Relaxed structures: TaMo3Se4Te4

One point defect at a time was put into TaMo3Se4Te4: Se vacancy (site 2 of 4); Te-on-Se antisite (site 2 of 4); Te interstitial. The perfect cell has 24 atoms. Its lattice was held, and the atoms relaxed.

TaMo3Se4Te4 (P1), relaxed in r2SCAN+rVV10:
24
Lattice="0 6.9126 0 1.2276 -3.4563 -5.8616 -13.9722 -1.7282 0.052" pbc="T T T"
Se -7.494 -3.457 -5.718
Se -7.494 0 -5.718
Te -0.57 -1.728 -5.204
Te -0.57 1.728 -5.204
Mo -2.595 0 -4.606
Mo -2.595 3.457 -4.606
Mo -9.464 -3.457 -4.093
Mo -9.464 0 -4.093
Te -11.467 -1.729 -3.482
Te -11.467 1.728 -3.482
Te -4.865 0 -3.097
Te -4.865 3.457 -3.097
Se -8.12 -1.729 -2.785
Se -8.12 1.728 -2.785
Se -1.398 0 -2.354
Se -1.398 3.457 -2.354
Ta -3.185 1.729 -1.735
Ta -3.185 5.185 -1.735
Mo -10.074 -1.728 -1.152
Mo -10.074 1.728 -1.152
Te -12.087 0 -0.565
Te -12.087 3.456 -0.565
Se -5.151 1.729 -0.066
Se -5.151 5.185 -0.066

TaMo3Se4Te4 (started in P1), relaxed in rVV10 (doubtful: it relaxed to a cell whose proportions differ from the given one's by over 8%):
{"group": "Cm", "cell": {"a": 28.08, "b": 3.506, "c": 6.08, "beta": 102.16}, "sites": [["Mo", "2a", 0.1304, 0.5, 0.2952], ["Mo", "2a", 0.1307, 0, 0.7973], ["Mo", "2a", 0.3724, 0.5, 0.2106], ["Se", "2a", 0.1891, 0, 0.5205], ["Se", "2a", 0.1896, 0.5, 0.02], ["Se", "2a", 0.314, 0, 0.9841], ["Se", "2a", 0.4331, 0.5, 0.5976], ["Ta", "2a", 0.373, 0, 0.703], ["Te", "2a", 0.062, 0.5, 0.895], ["Te", "2a", 0.0624, 0, 0.3979], ["Te", "2a", 0.3018, 0.5, 0.467], ["Te", "2a", 0.4415, 0, 0.1118]]}

A neutral Se vacancy (site 2 of 4) in TaMo3Se4Te4 (P1), 24-atom cell, relaxed in r2SCAN+rVV10:
23
Lattice="0 6.9126 0 1.2276 -3.4563 -5.8616 -13.9722 -1.7282 0.052" pbc="T T T"
Se -7.496 -3.458 -5.738
Se -7.491 0.001 -5.733
Te -0.586 -1.754 -5.165
Te -0.586 1.755 -5.165
Mo -2.584 0 -4.65
Mo -2.602 3.457 -4.396
Mo -9.464 -3.455 -4.109
Mo -9.466 -0.002 -4.111
Te -11.466 -1.729 -3.499
Te -11.461 1.728 -3.497
Te -5.009 3.457 -3.095
Te -4.79 0 -3.043
Se -8.123 -1.725 -2.797
Se -8.122 1.724 -2.799
Se -1.463 0 -2.352
Ta -3.159 1.897 -1.8
Ta -3.158 5.017 -1.801
Mo -10.081 -1.73 -1.168
Mo -10.076 1.729 -1.167
Te -12.086 0.002 -0.579
Te -12.087 3.454 -0.58
Se -5.102 1.678 -0.06
Se -5.101 5.236 -0.06

A neutral Se vacancy (site 2 of 4) in TaMo3Se4Te4 (P1), 24-atom cell, relaxed in rVV10 (doubtful: it relaxed to a cell whose proportions differ from the given one's by over 8%):
23
Lattice="0 7.0124 0 1.2459 -3.5062 -5.9506 -14.0398 -1.7531 0.0824" pbc="T T T"
Se -7.501 -3.508 -5.794
Se -7.493 0.002 -5.787
Te -0.554 -1.78 -5.248
Te -0.554 1.78 -5.247
Mo -2.585 0 -4.722
Mo -2.604 3.506 -4.452
Mo -9.503 -3.505 -4.141
Mo -9.504 -0.001 -4.144
Te -11.54 -1.753 -3.522
Te -11.536 1.754 -3.518
Te -4.82 0 -3.091
Te -5.06 3.506 -3.145
Se -8.139 -1.748 -2.807
Se -8.138 1.749 -2.809
Se -1.434 0 -2.384
Ta -3.159 1.934 -1.834
Ta -3.159 5.077 -1.834
Mo -10.128 -1.754 -1.154
Mo -10.122 1.755 -1.152
Te -12.17 0.003 -0.56
Te -12.172 3.504 -0.561
Se -5.137 1.703 -0.066
Se -5.137 5.309 -0.066

A neutral Te-on-Se antisite (site 2 of 4) in TaMo3Se4Te4 (P1), 24-atom cell, relaxed in r2SCAN+rVV10:
24
Lattice="0 6.9126 0 1.2276 -3.4563 -5.8616 -13.9722 -1.7282 0.052" pbc="T T T"
Se -7.475 -3.454 -5.715
Se -7.478 -0.003 -5.717
Te -0.603 -1.705 -5.207
Te -0.602 1.705 -5.207
Mo -2.617 3.457 -4.73
Mo -2.637 0 -4.56
Mo -9.442 -3.456 -4.091
Mo -9.441 -0.001 -4.089
Te -11.448 -1.728 -3.479
Te -11.445 1.728 -3.487
Te -4.961 0 -3.109
Te -4.8 3.457 -3.096
Se -8.099 -1.732 -2.782
Se -8.101 1.731 -2.782
Se -1.373 0 -2.34
Te -1.267 3.457 -2.344
Ta -3.241 1.615 -1.711
Ta -3.242 5.298 -1.711
Mo -10.06 1.727 -1.152
Mo -10.052 -1.728 -1.15
Te -12.068 -0.004 -0.56
Te -12.066 3.46 -0.559
Se -5.21 1.762 -0.068
Se -5.21 5.151 -0.068

A neutral Te-on-Se antisite (site 2 of 4) in TaMo3Se4Te4 (P1), 24-atom cell, relaxed in rVV10 (doubtful: it relaxed to a cell whose proportions differ from the given one's by over 8%):
24
Lattice="0 7.0124 0 1.2459 -3.5062 -5.9506 -14.0398 -1.7531 0.0824" pbc="T T T"
Se -7.473 -3.504 -5.778
Se -7.479 -0.003 -5.782
Te -0.564 -1.731 -5.278
Te -0.564 1.732 -5.278
Mo -2.621 3.506 -4.807
Mo -2.638 0.001 -4.64
Mo -9.476 -3.505 -4.132
Mo -9.475 -0.001 -4.129
Te -11.516 -1.753 -3.509
Te -11.514 1.753 -3.518
Te -4.99 0 -3.154
Te -4.833 3.506 -3.134
Se -8.11 -1.757 -2.8
Se -8.113 1.757 -2.8
Se -1.362 0 -2.373
Te -1.255 3.506 -2.371
Ta -3.258 1.637 -1.712
Ta -3.259 5.376 -1.711
Mo -10.094 -1.752 -1.144
Mo -10.103 1.751 -1.147
Te -12.147 -0.005 -0.548
Te -12.145 3.51 -0.546
Se -5.267 1.785 -0.064
Se -5.268 5.228 -0.064

A neutral Te interstitial in TaMo3Se4Te4 (P1), 24-atom cell, relaxed in r2SCAN+rVV10 (doubtful: the cells may differ in a second way, such as a distortion that only some of them made, so their differences needn't come from the stated change):
25
Lattice="0 6.9126 0 1.2276 -3.4563 -5.8616 -13.9722 -1.7282 0.052" pbc="T T T"
Mo -8.936 -3.492 -4.988
Se -4.488 -1.684 -5.02
Mo -8.93 0.037 -4.987
Se -4.5 1.684 -5.023
Te -10.991 1.728 -4.387
Te -1.019 -1.734 -4.269
Te -1.02 1.732 -4.271
Te -10.784 -1.726 -4.248
Mo -3.133 3.455 -3.912
Se -7.608 -1.734 -3.707
Mo -3.058 0.001 -3.713
Se -7.635 1.735 -3.68
Te -5.341 0.001 -2.217
Te -5.26 3.454 -2.182
Mo -9.441 -1.728 -1.965
Mo -9.561 1.729 -2.043
Se -2.263 3.457 -1.586
Te -11.535 -0.045 -1.459
Te -11.533 3.502 -1.457
Se -1.873 -0.002 -1.423
Se -8.193 0.036 -0.704
Ta -3.765 1.598 -0.727
Se -8.191 3.421 -0.71
Ta -3.772 5.312 -0.727
Te -0.084 3.457 -0.363

A neutral Te interstitial in TaMo3Se4Te4 (P1), 24-atom cell, relaxed in rVV10 (doubtful: the cells may differ in a second way, such as a distortion that only some of them made, so their differences needn't come from the stated change):
25
Lattice="0 7.0124 0 1.2459 -3.5062 -5.9506 -14.0398 -1.7531 0.0824" pbc="T T T"
Se -4.511 -1.705 -5.093
Se -4.527 1.706 -5.096
Mo -8.984 -3.546 -5.038
Mo -8.978 0.041 -5.037
Te -11.082 1.752 -4.429
Te -10.849 -1.751 -4.263
Te -0.966 -1.761 -4.329
Te -0.968 1.76 -4.331
Mo -3.126 3.505 -3.989
Mo -3.042 0.001 -3.771
Se -7.636 -1.761 -3.739
Se -7.665 1.761 -3.71
Te -5.359 0.001 -2.249
Te -5.281 3.504 -2.209
Mo -9.483 -1.752 -1.955
Mo -9.62 1.753 -2.049
Se -2.281 3.506 -1.621
Te -11.622 -0.05 -1.456
Te -11.619 3.557 -1.454
Se -1.84 -0.003 -1.441
Se -8.224 0.042 -0.681
Ta -3.772 1.611 -0.72
Se -8.223 3.465 -0.69
Ta -3.779 5.398 -0.719
Te -0.072 3.509 -0.404
